Nb3Rh2Pt (P4/mmm)

Nb3Rh2Pt was modelled from V3Rh2Pt (P4/mmm) by replacing V by Nb.

Our DFT code relaxed the cell in r2SCAN, with our DFT code's soft PAW datasets, plane waves to 500 eV, Gaussian smearing of 0.1 eV. A copy was also relaxed with PBEsol (our DFT code).

Computing times, on virtual CPUs of a shared AMD EPYC server
Method | k-points | One run
r2SCAN (our DFT code) | 15×15×4 | 68 s on 1 CPU
PBEsol (our DFT code) | 15×15×4 | 47 s on 1 CPU
r2SCAN+SOC (our DFT code) | 15×15×4 | 78 s on 2 CPUs
OFR2 (VASP) | 15×15×4 | not given
HSE06 (our DFT code) | 12×12×3 | 38 s on 6 CPUs
HSE12s (our DFT code) | 12×12×3 | 39 s on 6 CPUs
One run is the wall time to compute the 6-atom cell from scratch, at fixed geometry with those k-points, plus any analysis of its bands, orbitals and charges, which differs between methods.

The plasma energy is the unscreened one, from the bands' slopes on the Fermi surface, which was sampled on a fine grid of its own, and not on the k-mesh. It is not the plasmon's energy, which is shifted by transitions between bands. Among metals that have been measured, Drude fits to optical data mostly come within 10% of such values for simple and noble metals. They are up to about 40% lower for transition metals and their compounds, and lower still for strongly correlated ones. The mean over directions is a root mean square. Spin-orbit coupling can matter with Pt: in tests on metals with 5d elements, it lowered the plasma energy by 5% typically and 17% at most. The resistivity is only the part that phonons cause in a perfect, ordered crystal, by the Boltzmann equation with harmonic phonons and no thermal expansion. In tests, half of 74 compounds measured 1.1 to 2 times r2SCAN's value, or 1.2 to 2.1 times PBEsol's, in part from their defects. A quarter measured more, carbides often several times as much, and a few about a third less than was computed. Spin-orbit coupling is left out, and can matter with Pt: in tests with Ta, W, Re, Ir and Pt, leaving it out put the resistivity 4 to 36% low. The mean over directions is the inverse of the mean conductivity, and is near a polycrystal's value.

The crystal is tetragonal (P4/mmm). Its primitive cell in POSCAR format:
Nb3Rh2Pt
1.0
2.8328 0 0
0 2.8328 0
0 0 11.8145
Nb Rh Pt
3 2 1
Direct
0 0 0
0 0 0.3266
0 0 0.6734
0.5 0.5 0.1639
0.5 0.5 0.8361
0.5 0.5 0.5

Property | r2SCAN | PBEsol
Formation energy (eV/atom) | −0.539 | −0.512
Volume per atom (Å³) | 15.80 | 15.49
Resistivity from phonons at 300 K (mean over directions), in μΩ cm | n/a | 17.7
Drude plasma energy (mean over directions), in eV | 6.72 | 6.70

It has no band gap in r2SCAN. It has none in HSE06 or HSE12s either.

At 0 K, PBEsol finds no imaginary vibration in a supercell of 300 atoms.